Relaxed structures: Ge2Bi2Te5

In Ge2Bi2Te5, every Te atom was replaced by S or Se. Each began in the structure of Ge2Bi2Te5, and the atoms and the lattice relaxed within its symmetry.

Ge2Bi2Te5 (R3m), relaxed in LDA (VASP):
{"group": "R3m", "cell": {"a": 4.212, "c": 52.426}, "sites": [["Bi", "3a", 0, 0, 0.0006], ["Bi", "3a", 0, 0, 0.588], ["Ge", "3a", 0, 0, 0.4066], ["Ge", "3a", 0, 0, 0.8052], ["Te", "3a", 0, 0, 0.1003], ["Te", "3a", 0, 0, 0.2953], ["Te", "3a", 0, 0, 0.4985], ["Te", "3a", 0, 0, 0.7025], ["Te", "3a", 0, 0, 0.8873]]}

Ge2Bi2Te5 (R3m), relaxed in rev-vdW-DF2 (CP2K):
{"group": "R3m", "cell": {"a": 4.343, "c": 54.889}, "sites": [["Bi", "3a", 0, 0, 0.5886], ["Bi", "3a", 0, 0, 0.9996], ["Ge", "3a", 0, 0, 0.4064], ["Ge", "3a", 0, 0, 0.8068], ["Te", "3a", 0, 0, 0.0992], ["Te", "3a", 0, 0, 0.2953], ["Te", "3a", 0, 0, 0.4994], ["Te", "3a", 0, 0, 0.6999], ["Te", "3a", 0, 0, 0.8893]]}

Ge2Bi2S5 (R3m), relaxed in rVV10 (our DFT code):
{"group": "R3m", "cell": {"a": 3.963, "c": 49.805}, "sites": [["Bi", "3a", 0, 0, 0.0019], ["Bi", "3a", 0, 0, 0.413], ["Ge", "3a", 0, 0, 0.1891], ["Ge", "3a", 0, 0, 0.592], ["S", "3a", 0, 0, 0.1096], ["S", "3a", 0, 0, 0.3035], ["S", "3a", 0, 0, 0.4992], ["S", "3a", 0, 0, 0.7059], ["S", "3a", 0, 0, 0.9014]]}

Ge2Bi2Se5 (R3m), relaxed in LDA (VASP):
{"group": "R3m", "cell": {"a": 3.965, "c": 49.402}, "sites": [["Bi", "3a", 0, 0, 0.4131], ["Bi", "3a", 0, 0, 0.9999], ["Ge", "3a", 0, 0, 0.193], ["Ge", "3a", 0, 0, 0.5927], ["Se", "3a", 0, 0, 0.1126], ["Se", "3a", 0, 0, 0.2985], ["Se", "3a", 0, 0, 0.5007], ["Se", "3a", 0, 0, 0.7053], ["Se", "3a", 0, 0, 0.8998]]}

Ge2Bi2Se5 (R3m), relaxed in rev-vdW-DF2 (CP2K):
{"group": "R3m", "cell": {"a": 4.09, "c": 51.42}, "sites": [["Bi", "3a", 0, 0, 0.0012], ["Bi", "3a", 0, 0, 0.4124], ["Ge", "3a", 0, 0, 0.1911], ["Ge", "3a", 0, 0, 0.5928], ["Se", "3a", 0, 0, 0.1108], ["Se", "3a", 0, 0, 0.3014], ["Se", "3a", 0, 0, 0.4995], ["Se", "3a", 0, 0, 0.7054], ["Se", "3a", 0, 0, 0.9009]]}
